Crystal record: In5Ga3Te2Se4S2 (Pm)

This crystal was modelled from Ga4TeSe2S (P2/m; itself made from GaS by substitution) by replacing 62.5% of the Ga by In in an ordered pattern.

Method
The geometry is from HSE06+D3 (VASP, 450 eV cutoff) under symmetry constraints. Single-point runs followed with G0W0@r2SCAN (VASP).

Computing times, on virtual CPUs of a shared Intel Xeon server
Method | k-points | One run
HSE06+D3 (VASP) | 2×3×1 | 7.4 min on 16 CPUs
r2SCAN+D3(BJ) (VASP) | 4×7×2 | 3.5 min on 16 CPUs
r2SCAN (VASP) | 4×7×2 | 7.4 min on 8 CPUs
r2SCANh (VASP) | 2×4×1 | 5.8 min on 16 CPUs
G0W0@r2SCAN (VASP) | 2×4×1 | 38 min on 16 CPUs
evGW0@r2SCAN (VASP) | 2×3×1 | 20 min on 16 CPUs
One run is the wall time to compute the 16-atom cell from scratch, at fixed geometry with those k-points, plus any analysis of its bands, orbitals and charges, which differs between methods. Semilocal runs correct the energies, forces and stresses of HSE06+D3 (VASP) for a coarse k-mesh, and a single run's time leaves them out.

The G0W0@r2SCAN gap is rough, as its basis and k-mesh aren't fully converged. Spin-orbit coupling is left out of the properties listed below, though the crystal holds Te. HSE06+D3 (VASP): In tests on layered crystals, this functional mostly had a layer's own lattice within 1%, but put the layers 2 to 3% too far apart. The HSE06+D3 k-mesh is coarse, which can put its gap about 0.1 eV off.

Structure
Monoclinic, Pm (No. 6), with a = 6.821 Å, b = 3.957 Å, c = 16.983 Å, β = 91.2°
S 1a (0.343, 0, 0.4053), 1a (0.662, 0, 0.6018)
Ga 1a (0.350, 0, 0.6565), 1a (0.647, 0, 0.3430), 1b (0.858, 1/2, 0.8219)
In 1b (0.150, 1/2, 0.1787), 1b (0.166, 1/2, 0.3416), 1a (0.346, 0, 0.8105), 1b (0.838, 1/2, 0.6671), 1a (0.646, 0, 0.1878)
Se 1b (0.184, 1/2, 0.5940), 1b (0.180, 1/2, 0.8862), 1b (0.806, 1/2, 0.1114), 1b (0.812, 1/2, 0.4068)
Te 1a (0.315, 0, 0.0874), 1a (0.698, 0, 0.8999)

Stability
At 0 K, the machine-learned potential PET-MAD-S 1.6+D3(BJ) finds no imaginary vibration in a supercell of 64 atoms. Its HSE06+D3 energy of mixing from Ga4TeSe2S and In4TeSe2S in the P2/m structure is +13 meV/atom.

Properties
Property | HSE06+D3 | G0W0@r2SCAN
Band gap (eV) | 1.40 | 1.63
Volume per atom (Å³) | 28.65 | n/a

In HSE06+D3 the gap is direct. The self-consistent evGW0@r2SCAN in the program VASP gives a band gap of 1.67 eV. Rev-vdW-DF2 in the program VASP disagrees on the band gap, giving 0.34 eV. Local-orbital PBEsol+D3(BJ) in the program SIESTA disagrees on the band gap, giving 0.58 eV.